Relaxed structures: Pt4Zn3Ge3

In Pt4Zn3Ge3, every Ge atom was replaced by Si, Ga or Sn. Each began in the structure of Pt4Zn3Ge3, and the atoms and the lattice relaxed within its symmetry.

Pt4Zn3Sn3 (P2/m), held on the lattice of Pt4Zn3Ge3, relaxed in PBE (VASP):
{"group": "P2/m", "cell": {"a": 5.375, "b": 4.241, "c": 7.461, "beta": 90.16}, "sites": [["Pt", "2m", 0.1692, 0, 0.3296], ["Pt", "2n", 0.1517, 0.5, 0.8408], ["Sn", "1f", 0, 0.5, 0.5], ["Sn", "2m", 0.3584, 0, 0.6887], ["Zn", "1a", 0, 0, 0], ["Zn", "2n", 0.3561, 0.5, 0.1489]]}
